Relaxed structures: Pb2SSe

Shear strain was applied to Pb2SSe between [1-100] and [0001]. The strain is the decrease of the right angle between them, in hundredths of a radian. Indices refer to the conventional cell of the ordered crystal (R-3m). On the cubic axes of the simpler crystal in which S and Se aren't told apart, [0001] is of the type <111> and [1-100] is of the type <211>. Only the atoms relaxed in the strained cells.

Pb2SSe (R-3m), +1.5% shear strain between [1-100] and [0001], relaxed in PBE (VASP):
{"group": "C2/m", "cell": {"a": 7.493, "b": 4.326, "c": 7.438, "beta": 108.76}, "sites": [["Pb", "4i", 0.2471, 0, 0.2404], ["S", "2b", 0, 0.5, 0], ["Se", "2c", 0, 0, 0.5]]}

Pb2SSe (R-3m), +3% shear strain between [1-100] and [0001], relaxed in PBE (VASP):
{"group": "C2/m", "cell": {"a": 7.493, "b": 4.326, "c": 7.403, "beta": 107.99}, "sites": [["Pb", "4i", 0.2472, 0, 0.2404], ["S", "2b", 0, 0.5, 0], ["Se", "2c", 0, 0, 0.5]]}

Pb2SSe (R-3m), +4.5% shear strain between [1-100] and [0001], relaxed in PBE (VASP) (doubtful):
{"group": "C2/m", "cell": {"a": 7.494, "b": 4.326, "c": 7.368, "beta": 107.22}, "sites": [["Pb", "4i", 0.2476, 0, 0.2404], ["S", "2b", 0, 0.5, 0], ["Se", "2c", 0, 0, 0.5]]}
